Relaxed structures from a DFT study of vanadium (V, which isn't a vacancy) on Zr's site in ZrO2 (P42/nmc)

They can include metastable forms and reference structures, such as a clean host or a free molecule. Learned potentials proposed many of the starting structures, and made any amorphous part.

A periodic cell (O40VZr19, charge +1), relaxed in r2SCAN:
60
Lattice="3.6008 7.2017 -5.2272 3.6008 7.2017 5.2272 7.2017 -3.6008 -5.2272" pbc="T T T"
O 9.965 2.827 -8.085
O 8.074 4.444 -7.611
Zr 6.323 4.477 -6.588
Zr 9.915 4.488 -6.466
O 6.29 6.243 -5.558
O 9.882 2.624 -5.465
O 6.33 2.777 -5.465
O 9.857 6.361 -5.459
O 13.45 9.931 -5.462
O 7.998 0.902 -5.004
O 4.312 4.423 -5.016
O 8.211 4.495 -5.002
O 11.833 8.038 -4.987
O 8.005 8.127 -4.869
Zr 8.129 -0.876 -3.954
Zr 4.498 6.201 -3.971
Zr 8.079 6.273 -3.953
Zr 8.107 10.001 -3.973
Zr 4.528 2.674 -3.892
Zr 8.103 2.698 -3.922
Zr 11.603 6.304 -3.872
Zr 11.704 9.899 -3.923
O 2.674 2.601 -2.973
O 6.29 6.008 -2.995
O 6.317 10.194 -2.997
O 9.842 9.771 -2.858
O 6.382 -1.094 -2.829
O 9.9 2.591 -2.842
O 6.307 2.804 -2.842
O 9.826 6.491 -2.828
O 8.027 0.925 -2.38
O 4.441 4.451 -2.385
O 8.18 4.474 -2.382
O 11.734 8.157 -2.384
O 8.166 11.75 -2.386
O 4.56 0.881 -2.284
O 4.79 8.107 -2.21
O 7.82 8.092 -2.202
Zr 2.681 4.524 -1.361
Zr 6.316 4.51 -1.379
Zr 6.292 11.69 -1.38
Zr 2.704 0.9 -1.309
Zr 6.326 0.917 -1.257
Zr 9.88 4.48 -1.258
V 6.303 8.101 -1.308
Zr 9.891 8.113 -1.237
O 6.3 6.585 -0.408
O 6.315 9.616 -0.412
O 2.722 2.757 -0.333
O 6.361 2.668 -0.234
O 9.954 6.237 -0.232
O 4.696 4.578 0.212
O 7.974 4.56 0.24
O 1 0.872 0.353
O 4.214 8.115 0.375
O 8.399 8.086 0.382
Zr 4.476 6.326 1.336
Zr 8.203 6.295 1.356
O 6.329 6.397 2.255
O 4.445 8.117 2.94

A periodic cell (O40VZr19, charge -1, atomic moments summing to 1.9 μB), relaxed in r2SCAN:
60
Lattice="3.6008 7.2017 -5.2272 3.6008 7.2017 5.2272 7.2017 -3.6008 -5.2272" pbc="T T T"
O 9.918 2.75 -8.118
O 8.103 4.476 -7.572
Zr 6.341 4.499 -6.538
Zr 9.979 4.505 -6.547
O 6.32 2.725 -5.513
O 9.892 2.674 -5.513
O 6.3 6.292 -5.509
O 9.898 6.333 -5.526
O 13.483 9.903 -5.499
O 11.754 8.086 -4.953
O 8.08 0.891 -4.947
O 4.436 4.49 -4.943
O 8.128 4.507 -4.947
O 8.075 8.11 -4.947
Zr 8.112 -0.908 -3.918
Zr 4.495 2.694 -3.927
Zr 8.102 2.698 -3.921
Zr 4.514 6.294 -3.906
Zr 8.094 6.305 -3.916
Zr 11.697 6.288 -3.94
Zr 8.089 9.905 -3.905
Zr 11.704 9.899 -3.922
O 6.317 -0.973 -2.903
O 2.69 2.667 -2.899
O 6.294 2.728 -2.896
O 9.914 2.67 -2.897
O 6.303 6.137 -2.917
O 9.892 6.37 -2.903
O 9.888 9.848 -2.89
O 6.3 10.062 -2.917
O 4.515 0.894 -2.337
O 8.076 0.921 -2.33
O 4.464 4.485 -2.318
O 8.133 4.481 -2.331
O 4.611 8.094 -2.327
O 7.996 8.106 -2.324
O 11.705 8.125 -2.345
O 8.142 11.716 -2.318
Zr 2.703 0.9 -1.313
Zr 6.305 0.934 -1.303
Zr 2.665 4.501 -1.312
Zr 9.904 4.465 -1.303
Zr 6.297 4.566 -1.304
V 6.302 8.1 -1.291
Zr 9.829 8.096 -1.319
Zr 6.31 11.634 -1.303
O 2.709 2.708 -0.283
O 6.329 2.696 -0.27
O 9.915 6.267 -0.299
O 6.312 6.395 -0.293
O 6.302 9.805 -0.292
O 0.93 0.888 0.278
O 4.571 4.509 0.285
O 8.055 4.512 0.274
O 4.364 8.098 0.29
O 8.249 8.102 0.294
Zr 4.51 6.305 1.299
Zr 8.111 6.31 1.288
O 6.315 6.331 2.329
O 4.492 8.107 2.889

A periodic cell (O40VZr19, charge -3, atomic moments summing to 2 μB), relaxed in r2SCAN:
60
Lattice="3.6008 7.2017 -5.2272 3.6008 7.2017 5.2272 7.2017 -3.6008 -5.2272" pbc="T T T"
O 9.945 2.7 -8.149
O 8.141 4.43 -7.541
Zr 10.045 4.508 -6.646
Zr 6.388 4.503 -6.471
O 9.724 2.768 -5.564
O 9.708 6.28 -5.623
O 6.296 2.646 -5.54
O 6.283 6.376 -5.494
O 13.418 9.823 -5.52
O 8.102 8.16 -5.014
O 8.134 0.877 -4.9
O 4.579 4.503 -4.943
O 7.912 4.515 -4.865
O 11.467 8.071 -4.883
Zr 4.478 2.666 -3.957
Zr 8.131 6.373 -3.962
Zr 8.161 -0.95 -3.946
Zr 8.135 2.704 -3.912
Zr 11.826 6.247 -3.899
Zr 4.599 6.286 -3.875
Zr 8.093 9.929 -3.908
Zr 11.725 9.875 -3.904
O 6.349 -0.936 -2.954
O 6.266 2.689 -2.918
O 9.974 2.716 -2.932
O 6.374 6.066 -2.947
O 9.902 6.246 -2.943
O 9.89 9.896 -2.902
O 6.31 10.132 -2.946
O 2.751 2.826 -2.776
O 4.523 0.88 -2.407
O 4.655 8.08 -2.394
O 8.022 8.1 -2.413
O 8.104 0.987 -2.277
O 8.14 4.351 -2.28
O 4.49 4.565 -2.286
O 11.688 8.121 -2.31
O 8.182 11.729 -2.321
Zr 2.767 0.906 -1.368
Zr 6.317 4.528 -1.358
Zr 9.797 8.09 -1.393
Zr 6.382 11.687 -1.374
Zr 6.326 0.946 -1.28
Zr 9.922 4.449 -1.292
Zr 2.676 4.517 -1.245
V 6.303 8.109 -0.99
O 2.63 2.646 -0.266
O 6.248 2.767 -0.275
O 9.884 6.298 -0.35
O 6.306 6.193 -0.185
O 6.264 10.04 -0.186
O 0.79 0.858 0.25
O 4.346 8.113 0.192
O 8.16 8.087 0.206
O 4.336 4.539 0.311
O 8.182 4.481 0.311
Zr 8.117 6.304 1.273
Zr 4.643 6.365 1.317
O 6.383 6.212 2.433
O 4.545 8.107 2.857

A periodic cell (O40VZr19, charge -3, atomic moments summing to 3.5 μB), relaxed in r2SCAN:
60
Lattice="3.6008 7.2017 -5.2272 3.6008 7.2017 5.2272 7.2017 -3.6008 -5.2272" pbc="T T T"
O 9.915 2.694 -8.116
O 8.152 4.508 -7.549
Zr 10.061 4.513 -6.591
Zr 6.374 4.49 -6.492
O 6.301 2.66 -5.526
O 9.908 2.735 -5.527
O 6.318 6.334 -5.517
O 9.916 6.283 -5.538
O 13.516 9.87 -5.499
O 4.573 4.509 -4.957
O 8.135 8.1 -4.99
O 8.171 0.893 -4.913
O 8.04 4.495 -4.918
O 11.595 8.131 -4.912
Zr 8.163 -0.925 -3.918
Zr 4.467 2.715 -3.935
Zr 8.106 2.693 -3.901
Zr 4.514 6.317 -3.923
Zr 8.051 6.313 -3.924
Zr 11.695 6.311 -3.938
Zr 8.093 9.877 -3.928
Zr 11.705 9.905 -3.904
O 6.283 6.044 -2.971
O 6.328 10.156 -2.964
O 6.348 -0.906 -2.914
O 2.675 2.66 -2.875
O 6.279 2.687 -2.915
O 9.931 2.714 -2.915
O 9.861 6.303 -2.912
O 9.894 9.908 -2.886
O 4.523 0.891 -2.363
O 4.613 8.092 -2.397
O 7.998 8.112 -2.402
O 8.101 0.974 -2.291
O 4.432 4.435 -2.329
O 8.112 4.431 -2.297
O 11.662 8.088 -2.317
O 8.18 11.777 -2.329
Zr 2.706 0.893 -1.367
Zr 9.75 8.084 -1.37
Zr 6.312 0.926 -1.295
Zr 2.639 4.504 -1.261
Zr 6.256 4.529 -1.345
Zr 9.901 4.472 -1.304
Zr 6.361 11.68 -1.348
V 6.3 8.105 -1.015
O 2.695 2.656 -0.285
O 6.277 2.734 -0.273
O 9.885 6.313 -0.307
O 6.307 6.186 -0.217
O 6.275 10.029 -0.205
O 0.872 0.894 0.24
O 4.425 4.488 0.275
O 8.181 4.476 0.306
O 4.509 8.103 0.267
O 8.091 8.101 0.265
Zr 4.549 6.283 1.289
Zr 8.122 6.296 1.29
O 6.339 6.338 2.344
O 4.49 8.105 2.867

A periodic cell (O40VZr19, charge -2, atomic moments summing to 2.7 μB), relaxed in r2SCAN:
60
Lattice="3.6008 7.2017 -5.2272 3.6008 7.2017 5.2272 7.2017 -3.6008 -5.2272" pbc="T T T"
O 9.917 2.704 -8.119
O 8.133 4.497 -7.553
Zr 10.045 4.508 -6.6
Zr 6.353 4.501 -6.497
O 6.311 2.671 -5.528
O 9.905 2.728 -5.529
O 6.319 6.343 -5.515
O 9.923 6.286 -5.539
O 13.524 9.872 -5.502
O 8.135 8.098 -4.975
O 8.167 0.896 -4.925
O 4.585 4.517 -4.947
O 8.043 4.502 -4.925
O 11.626 8.125 -4.93
Zr 8.143 -0.914 -3.913
Zr 4.468 2.724 -3.939
Zr 8.101 2.699 -3.914
Zr 4.525 6.328 -3.911
Zr 8.061 6.31 -3.912
Zr 11.698 6.306 -3.949
Zr 8.08 9.874 -3.911
Zr 11.703 9.899 -3.902
O 6.293 6.034 -2.969
O 6.311 10.165 -2.969
O 6.326 -0.923 -2.916
O 2.673 2.666 -2.88
O 6.283 2.693 -2.918
O 9.922 2.704 -2.919
O 9.88 6.322 -2.916
O 9.889 9.895 -2.891
O 4.513 0.895 -2.352
O 4.605 8.094 -2.382
O 8.002 8.107 -2.381
O 8.08 0.961 -2.305
O 4.438 4.43 -2.323
O 8.128 4.44 -2.306
O 11.677 8.106 -2.326
O 8.168 11.768 -2.323
Zr 2.701 0.899 -1.36
Zr 9.763 8.093 -1.371
Zr 6.302 0.927 -1.29
Zr 2.652 4.5 -1.27
Zr 6.271 4.524 -1.341
Zr 9.904 4.471 -1.29
Zr 6.334 11.678 -1.343
V 6.305 8.101 -1.007
O 2.694 2.657 -0.288
O 6.29 2.726 -0.274
O 9.89 6.314 -0.312
O 6.315 6.181 -0.219
O 6.301 10.022 -0.218
O 0.874 0.901 0.25
O 4.429 4.482 0.279
O 8.186 4.473 0.298
O 4.506 8.097 0.274
O 8.104 8.103 0.275
Zr 4.534 6.275 1.289
Zr 8.107 6.291 1.278
O 6.33 6.331 2.346
O 4.491 8.102 2.873

A periodic cell (O40VZr19, atomic moments summing to 0.9 μB), relaxed in r2SCAN:
60
Lattice="3.6008 7.2017 -5.2272 3.6008 7.2017 5.2272 7.2017 -3.6008 -5.2272" pbc="T T T"
O 9.942 2.794 -8.103
O 8.094 4.459 -7.588
Zr 6.337 4.488 -6.565
Zr 9.962 4.495 -6.503
O 9.889 2.647 -5.488
O 6.322 2.752 -5.488
O 6.294 6.269 -5.544
O 9.886 6.345 -5.488
O 13.464 9.916 -5.483
O 8.031 0.897 -4.976
O 4.369 4.458 -4.983
O 8.176 4.501 -4.975
O 11.8 8.064 -4.966
O 8.048 8.117 -4.904
Zr 8.12 -0.888 -3.938
Zr 4.514 2.69 -3.907
Zr 8.103 2.698 -3.92
Zr 4.506 6.245 -3.941
Zr 8.086 6.285 -3.937
Zr 11.643 6.298 -3.902
Zr 11.704 9.899 -3.922
Zr 8.099 9.955 -3.941
O 6.297 6.049 -2.983
O 6.308 10.153 -2.984
O 6.352 -1.037 -2.862
O 2.68 2.636 -2.945
O 9.908 2.621 -2.87
O 6.298 2.776 -2.87
O 9.856 6.435 -2.861
O 9.866 9.804 -2.876
O 8.047 0.926 -2.352
O 4.448 4.469 -2.353
O 8.161 4.474 -2.354
O 11.714 8.142 -2.361
O 8.159 11.733 -2.353
O 4.54 0.887 -2.305
O 4.707 8.098 -2.23
O 7.9 8.104 -2.228
Zr 2.703 0.9 -1.315
Zr 6.316 0.926 -1.274
Zr 2.669 4.512 -1.338
Zr 6.305 4.54 -1.35
Zr 9.892 4.473 -1.274
V 6.303 8.1 -1.277
Zr 9.847 8.106 -1.275
Zr 6.302 11.661 -1.349
O 6.307 6.482 -0.39
O 6.308 9.717 -0.391
O 2.715 2.731 -0.318
O 6.348 2.684 -0.255
O 9.926 6.255 -0.261
O 4.637 4.541 0.244
O 0.958 0.881 0.322
O 8.009 4.535 0.261
O 4.293 8.104 0.35
O 8.318 8.096 0.353
Zr 4.492 6.308 1.32
Zr 8.164 6.3 1.325
O 6.325 6.363 2.283
O 4.466 8.112 2.922

A periodic cell (O40VZr19, atomic moments summing to 1 μB), relaxed in r2SCAN:
60
Lattice="3.6008 7.2017 -5.2272 3.6008 7.2017 5.2272 7.2017 -3.6008 -5.2272" pbc="T T T"
O 9.94 2.794 -8.11
O 8.079 4.45 -7.59
Zr 6.32 4.472 -6.574
Zr 9.92 4.493 -6.486
O 9.874 2.622 -5.498
O 6.343 2.747 -5.494
O 6.297 6.234 -5.516
O 9.848 6.359 -5.496
O 13.469 9.891 -5.485
O 8.024 0.876 -4.976
O 4.367 4.43 -4.982
O 8.189 4.489 -4.97
O 11.804 8.043 -4.974
O 8.014 8.112 -4.886
Zr 8.099 -0.913 -3.933
Zr 4.522 2.652 -3.908
Zr 8.106 2.678 -3.929
Zr 4.503 6.216 -3.938
Zr 8.103 6.277 -3.933
Zr 11.663 6.278 -3.9
Zr 11.706 9.883 -3.923
Zr 8.103 9.953 -3.94
O 6.305 10.051 -2.951
O 6.33 -1.035 -2.863
O 9.902 2.63 -2.867
O 2.694 2.652 -2.935
O 6.311 2.76 -2.87
O 6.3 6.179 -2.916
O 9.874 6.429 -2.865
O 9.872 9.8 -2.882
O 8.061 0.896 -2.363
O 4.478 4.495 -2.362
O 8.147 4.502 -2.359
O 11.732 8.146 -2.369
O 8.135 11.7 -2.357
O 4.525 0.894 -2.289
O 4.656 8.117 -2.219
O 7.955 8.101 -2.217
V 6.304 8.072 -1.436
Zr 2.704 0.882 -1.277
Zr 6.319 0.928 -1.294
Zr 9.893 4.439 -1.289
Zr 2.689 4.495 -1.35
Zr 6.316 4.571 -1.325
Zr 9.889 8.081 -1.257
Zr 6.294 11.6 -1.325
O 6.311 6.519 -0.362
O 6.306 9.65 -0.386
O 2.717 2.734 -0.305
O 6.344 2.678 -0.257
O 9.956 6.213 -0.269
O 4.648 4.543 0.247
O 0.983 0.856 0.338
O 8 4.527 0.257
O 4.196 8.098 0.389
O 8.416 8.074 0.391
Zr 4.488 6.314 1.318
Zr 8.14 6.29 1.325
O 6.311 6.346 2.31
O 4.481 8.109 2.937

A periodic cell (O40VZr19, charge -1, atomic moments summing to 1.9 μB), relaxed in r2SCAN:
60
Lattice="3.6008 7.2017 -5.2272 3.6008 7.2017 5.2272 7.2017 -3.6008 -5.2272" pbc="T T T"
O 9.915 2.734 -8.107
O 8.113 4.492 -7.554
Zr 6.338 4.487 -6.528
Zr 9.958 4.502 -6.508
O 6.356 2.719 -5.501
O 9.897 2.658 -5.502
O 6.318 6.271 -5.475
O 9.898 6.338 -5.505
O 13.504 9.88 -5.492
O 8.095 0.875 -4.925
O 4.455 4.465 -4.915
O 8.152 4.505 -4.924
O 8.079 8.109 -4.917
O 11.781 8.063 -4.934
Zr 8.108 -0.936 -3.9
Zr 4.509 2.656 -3.905
Zr 8.107 2.685 -3.911
Zr 4.515 6.271 -3.886
Zr 8.106 6.3 -3.889
Zr 11.71 6.26 -3.912
Zr 8.1 9.897 -3.878
Zr 11.708 9.881 -3.913
O 6.318 -0.937 -2.876
O 2.707 2.695 -2.868
O 6.31 2.715 -2.876
O 9.915 2.721 -2.889
O 6.309 6.244 -2.862
O 9.908 6.352 -2.882
O 9.906 9.876 -2.877
O 6.306 9.983 -2.871
O 4.509 0.904 -2.306
O 8.11 0.915 -2.311
O 4.495 4.517 -2.295
O 8.119 4.513 -2.316
O 4.568 8.108 -2.314
O 8.048 8.114 -2.297
O 11.713 8.127 -2.326
O 8.125 11.706 -2.297
V 6.301 8.075 -1.39
Zr 2.714 0.886 -1.266
Zr 6.317 0.925 -1.3
Zr 9.911 4.442 -1.301
Zr 2.677 4.486 -1.303
Zr 6.31 4.579 -1.264
Zr 9.866 8.077 -1.278
Zr 6.318 11.58 -1.251
O 6.353 2.689 -0.258
O 9.96 6.238 -0.282
O 6.338 6.415 -0.266
O 6.333 9.75 -0.264
O 2.724 2.704 -0.249
O 0.953 0.867 0.297
O 4.594 4.505 0.314
O 8.076 4.502 0.289
O 4.338 8.09 0.321
O 8.342 8.079 0.353
Zr 4.513 6.31 1.32
Zr 8.108 6.291 1.315
O 6.315 6.314 2.362
O 4.519 8.116 2.913

A periodic cell (O40VZr19, charge -3, atomic moments summing to 2 μB), relaxed in r2SCAN:
60
Lattice="3.6008 7.2017 -5.2272 3.6008 7.2017 5.2272 7.2017 -3.6008 -5.2272" pbc="T T T"
O 9.912 2.781 -8.008
O 8.163 4.715 -7.305
Zr 10.153 4.558 -6.645
Zr 6.383 4.559 -6.366
O 6.291 2.704 -5.491
O 9.842 6.275 -5.456
O 9.736 2.891 -5.375
O 6.335 6.403 -5.408
O 13.538 9.736 -5.434
O 11.741 7.956 -4.998
O 8.107 8.233 -4.97
O 8.097 0.993 -4.949
O 4.595 4.517 -4.947
O 7.822 4.565 -4.623
Zr 8.133 -0.934 -4.072
Zr 4.472 2.633 -4.037
Zr 11.771 9.734 -3.966
Zr 11.576 6.233 -3.868
Zr 4.506 6.283 -3.893
Zr 8.032 6.474 -3.911
Zr 8.09 2.727 -3.778
Zr 8.249 9.922 -3.794
O 6.346 10.257 -3.166
O 6.404 -0.835 -2.871
O 9.976 2.641 -2.856
O 9.792 6.32 -2.865
O 6.207 2.649 -2.823
O 6.273 6.158 -2.778
O 10.056 9.829 -2.808
O 4.635 8.281 -2.575
O 4.303 4.315 -2.428
O 11.794 7.998 -2.404
O 8.05 8.146 -2.364
O 4.499 0.774 -2.275
O 8.102 1.011 -2.29
O 8.255 11.624 -2.333
O 8.051 4.284 -2.049
Zr 2.616 0.935 -1.408
Zr 6.384 11.55 -1.394
Zr 6.309 0.914 -1.322
Zr 6.073 4.51 -1.34
V 6.2 7.841 -1.282
Zr 9.858 8.076 -1.271
Zr 9.871 4.365 -1.199
Zr 2.655 4.706 -1.19
O 2.48 2.735 -0.517
O 6.598 9.793 -0.488
O 10.138 6.248 -0.366
O 6.419 2.748 -0.17
O 6.549 6.076 -0.048
O 4.567 8.117 0.147
O 0.894 0.794 0.179
O 4.407 4.466 0.23
O 8.45 7.972 0.373
O 8.526 4.428 0.593
Zr 4.528 6.328 1.229
Zr 8.07 6.246 1.465
O 6.266 9.528 2.072
O 6.227 6.338 2.441
O 4.386 8.104 2.801

A periodic cell (O40VZr19, charge -3, atomic moments summing to 1.9 μB), relaxed in r2SCAN:
60
Lattice="3.6008 7.2017 -5.2272 3.6008 7.2017 5.2272 7.2017 -3.6008 -5.2272" pbc="T T T"
O 10.043 2.715 -8.082
O 8.168 4.432 -7.628
O 8.168 1.274 -7.29
Zr 6.331 4.563 -6.684
Zr 9.971 4.527 -6.529
O 5.988 6.359 -5.769
O 9.798 2.697 -5.452
O 6.297 2.854 -5.497
O 13.561 9.929 -5.485
O 10.022 6.357 -5.442
O 7.939 4.729 -5.119
O 8.038 8.079 -4.978
O 4.377 4.487 -4.914
O 7.919 0.971 -4.71
O 11.985 8.011 -4.698
Zr 8.11 2.964 -4.028
Zr 11.725 6.008 -4.047
Zr 4.585 6.374 -4.022
Zr 4.501 2.699 -3.929
Zr 8.092 9.92 -3.86
Zr 8.046 -0.829 -3.803
Zr 8.379 6.322 -3.808
Zr 11.791 9.834 -3.829
O 6.368 6.367 -3.085
O 6.306 9.894 -2.852
O 9.904 9.956 -2.914
O 6.208 -0.929 -2.838
O 9.728 2.459 -2.762
O 6.372 2.652 -2.845
O 2.648 2.762 -2.8
O 10.126 6.563 -2.757
O 4.39 0.904 -2.351
O 4.602 4.471 -2.362
O 8.133 4.589 -2.413
O 4.511 8.147 -2.431
O 8.045 11.648 -2.351
O 8.139 8.157 -2.329
O 8.04 0.576 -2.049
V 6.282 8.049 -1.511
Zr 6.179 0.917 -1.356
Zr 2.82 4.551 -1.353
Zr 6.368 4.5 -1.265
Zr 9.926 4.467 -1.329
Zr 2.664 1.052 -1.234
Zr 9.915 8.145 -1.19
Zr 6.288 11.575 -1.183
O 6.703 6.355 -0.536
O 9.905 6.235 -0.268
O 6.338 2.632 -0.249
O 2.715 2.827 -0.192
O 6.423 9.683 -0.229
O 4.677 7.896 0.024
O 0.929 1.012 0.217
O 8.123 4.403 0.21
O 4.586 4.571 0.224
O 8.451 8.12 0.41
Zr 8.064 6.253 1.178
Zr 4.256 6.32 1.372
O 6.26 6.098 2.081
O 4.548 7.996 2.802

A periodic cell (O40VZr19, charge -3, atomic moments summing to 3.4 μB), relaxed in r2SCAN:
60
Lattice="3.6008 7.2017 -5.2272 3.6008 7.2017 5.2272 7.2017 -3.6008 -5.2272" pbc="T T T"
O 9.903 2.786 -8.003
O 8.191 4.76 -7.287
Zr 10.197 4.544 -6.634
Zr 6.396 4.537 -6.393
O 6.243 2.662 -5.493
O 9.75 2.881 -5.382
O 9.835 6.269 -5.423
O 6.333 6.423 -5.444
O 13.539 9.751 -5.432
O 4.66 4.552 -4.956
O 11.737 7.943 -4.989
O 8.079 8.247 -5.018
O 8.086 0.983 -4.946
O 7.811 4.541 -4.65
Zr 4.461 2.682 -4.056
Zr 8.175 -0.929 -4.024
Zr 8.007 6.464 -3.953
Zr 11.784 9.72 -3.969
Zr 4.544 6.305 -3.862
Zr 8.102 2.732 -3.775
Zr 11.542 6.207 -3.846
Zr 8.274 9.931 -3.8
O 6.369 10.27 -3.185
O 6.438 -0.881 -2.851
O 9.973 2.641 -2.864
O 6.312 6.023 -2.856
O 6.203 2.627 -2.839
O 9.751 6.244 -2.821
O 10.075 9.938 -2.795
O 4.744 8.19 -2.459
O 4.28 4.284 -2.448
O 11.719 7.995 -2.398
O 8.081 8.187 -2.423
O 8.265 11.712 -2.385
O 4.536 0.781 -2.326
O 8.1 0.993 -2.301
O 8.055 4.186 -2.028
Zr 2.662 0.939 -1.427
Zr 6.071 4.472 -1.377
Zr 6.389 11.64 -1.429
Zr 6.313 0.903 -1.317
Zr 9.834 8.064 -1.271
Zr 9.864 4.402 -1.181
Zr 2.634 4.695 -1.19
V 6.418 8.005 -1.035
O 2.422 2.729 -0.543
O 6.65 9.928 -0.52
O 10.023 6.286 -0.283
O 6.407 2.715 -0.164
O 6.437 6.003 -0.075
O 0.847 0.83 0.24
O 4.359 4.438 0.197
O 4.595 8.101 0.197
O 8.191 7.974 0.265
O 8.491 4.416 0.591
Zr 4.564 6.28 1.249
Zr 8.111 6.234 1.428
O 6.25 9.542 2.048
O 6.278 6.366 2.407
O 4.397 8.085 2.85

A periodic cell (O96VZr47, charge +1), relaxed in r2SCAN:
144
Lattice="0 -7.2017 10.4544 7.2017 -10.8025 0 7.2017 10.8025 0" pbc="T T T"
O 8.1 -6.277 0.237
O 4.508 -2.726 0.243
O 4.511 4.529 0.238
O 8.092 8.076 0.244
O 4.512 -6.324 0.284
O 8.082 -2.684 0.295
O 11.723 -2.683 0.294
O 0.946 0.901 0.347
O 4.458 0.902 0.347
O 8.092 0.899 0.272
O 11.714 0.897 0.271
O 8.093 4.48 0.283
Zr 8.127 -8.045 1.278
Zr 4.51 -4.517 1.304
Zr 8.094 -4.492 1.297
Zr 11.713 -4.489 1.297
Zr 0.924 -0.953 1.281
Zr 4.479 -0.95 1.281
Zr 8.074 -0.879 1.328
Zr 11.728 -0.88 1.33
Zr 8.08 2.676 1.329
Zr 11.724 2.675 1.331
Zr 4.48 2.761 1.273
Zr 8.096 6.283 1.302
O 9.905 -7.858 2.257
O 6.305 -4.503 2.342
O 9.902 -4.523 2.343
O 2.701 -1.148 2.262
O 9.901 -0.898 2.329
O 9.902 2.7 2.339
O 6.301 6.302 2.342
O 6.365 -8.238 2.367
O 2.703 -4.483 2.352
O 6.24 -0.768 2.374
O 13.566 -0.776 2.374
O 6.239 2.574 2.368
O 4.521 -6.34 2.882
O 8.058 -6.277 2.873
O 0.858 -2.736 2.873
O 4.548 -2.733 2.871
O 8.085 -2.661 2.885
O 11.72 -2.664 2.885
O 8.111 0.906 2.895
O 11.693 0.895 2.895
O 4.546 4.532 2.874
O 8.085 4.467 2.883
O 8.387 -9.905 3.021
O 4.218 0.893 3.022
Zr 2.703 -6.316 3.938
Zr 6.295 -6.287 3.921
Zr 9.904 -6.305 3.862
Zr 2.703 -2.705 3.863
Zr 6.309 -2.718 3.92
Zr 9.902 -2.692 3.936
Zr 13.496 -2.718 3.918
V 2.702 0.897 3.922
Zr 9.902 0.9 3.893
Zr 6.31 4.514 3.919
Zr 6.3 -9.904 3.985
Zr 6.303 0.901 3.985
O 9.906 -8.388 4.827
O 2.7 -0.618 4.831
O 2.706 -4.505 4.921
O 9.899 -4.502 4.923
O 6.268 -11.764 4.974
O 6.266 -8.045 4.969
O 6.303 -4.503 4.976
O 13.505 -4.503 4.977
O 6.339 -0.96 4.97
O 9.902 -0.879 4.964
O 9.905 2.674 4.964
O 6.336 2.76 4.972
O 4.573 -9.905 5.485
O 8.218 -6.36 5.478
O 11.583 -6.359 5.479
O 4.459 -6.284 5.513
O 8.146 -2.722 5.505
O 11.66 -2.723 5.506
O 1.021 -2.647 5.473
O 4.388 -2.646 5.471
O 8.031 0.901 5.484
O 8.148 4.517 5.513
O 7.844 -9.901 5.584
O 4.761 0.899 5.584
Zr 4.494 -8.096 6.53
Zr 0.916 -4.471 6.526
Zr 4.486 -4.471 6.527
Zr 8.118 -4.531 6.528
Zr 11.686 -4.532 6.526
Zr 8.111 -0.912 6.526
Zr 11.696 -0.915 6.528
Zr 8.108 2.708 6.534
Zr 8.046 -11.685 6.562
Zr 8.043 -8.122 6.569
Zr 11.759 -8.123 6.566
Zr 4.562 -0.883 6.565
O 9.903 -11.692 7.498
O 9.903 -8.127 7.498
O 6.277 -11.719 7.599
O 2.702 -8.1 7.56
O 6.276 -8.082 7.606
O 2.7 -4.469 7.55
O 6.304 -4.503 7.56
O 9.903 -4.543 7.567
O 13.5 -4.502 7.559
O 6.331 -0.927 7.598
O 9.903 -0.897 7.573
O 6.324 2.711 7.606
O 8.086 -13.495 8.094
O 4.496 -9.902 8.095
O 8.093 -9.902 8.144
O 0.904 -6.284 8.139
O 4.495 -6.276 8.14
O 8.09 -6.314 8.114
O 11.717 -6.317 8.114
O 4.516 -2.694 8.094
O 8.12 -2.729 8.111
O 11.688 -2.722 8.112
O 4.512 0.891 8.143
O 8.107 0.894 8.095
Zr 6.283 -13.51 9.145
Zr 2.702 -9.927 9.126
Zr 9.905 -9.882 9.145
Zr 9.902 -6.298 9.144
Zr 2.7 -2.681 9.111
Zr 6.32 -2.706 9.145
Zr 6.285 -9.904 9.164
Zr 2.699 -6.304 9.161
Zr 6.295 -6.297 9.163
Zr 13.508 -6.298 9.162
Zr 9.901 -2.722 9.162
Zr 6.322 0.898 9.166
O 2.704 -4.479 10.142
O 6.318 -15.302 10.196
O 6.295 -11.708 10.192
O 9.905 -11.683 10.16
O 2.7 -8.119 10.152
O 6.279 -8.103 10.206
O 9.903 -8.095 10.165
O 13.528 -8.101 10.204
O 6.286 -4.5 10.196
O 9.904 -4.517 10.191
O 6.311 -0.906 10.191
O 9.901 -0.922 10.191
